Monoclinic Cu2Se3S from first principles

Cu2Se3S was derived from CuS2 (Pnnm) by replacing 75% of the S by Se in an ordered pattern.

Method
The geometry is from PBE (VASP, 500 eV cutoff) under symmetry constraints. Values from the machine-learned potential PET-OMAD-S follow a separate relaxation.

Computing times, on virtual CPUs of a shared server
Method | k-points | One run
PBE (VASP) | 8×7×10 | 5.7 min on 2 CPUs
PET-OMAD-S | n/a | under 1 s on 1 CPU
One run is the wall time to compute the 6-atom cell from scratch, at fixed geometry with those k-points, plus any analysis of its bands, orbitals and charges, which differs between methods.

The density of states is a broadened average over interpolated bands, and can be 20% or more from the value at the Fermi level itself. The formation energy's elemental references include the S8 molecule.

Structure
data_Cu2Se3S
_symmetry_space_group_name_H-M 'Pm'
_symmetry_Int_Tables_number 6
_cell_length_a 4.972
_cell_length_b 3.757
_cell_length_c 6.174
_cell_angle_alpha 90
_cell_angle_beta 90.07
_cell_angle_gamma 90
loop_
_atom_site_label
_atom_site_fract_x
_atom_site_fract_y
_atom_site_fract_z
S1 0.318 0.5 0.8926
Se1 0.1861 0 0.3843
Se2 0.8087 0 0.6157
Se3 0.6785 0.5 0.1065
Cu1 0.4898 0.5 0.5122
Cu2 0.0189 0 0.9888

Properties
Property | PBE | PET-OMAD-S
Formation energy (eV/atom) | −0.082 | −0.120
Volume per atom (Å³) | 19.22 | 18.06
Bulk modulus (GPa) | n/a | 79
Density of states within 0.4 eV of E_F (states/eV per atom) | 0.48 | n/a

It has no band gap in PBE, and the states at the Fermi level are mainly Se p and Cu d.

Stability
At 0 K, PET-OMAD-S finds no imaginary vibration in a supercell of 48 atoms. Its PBE energy of mixing from CuS2 and CuSe2 in the Pnnm structure is +13 meV/atom.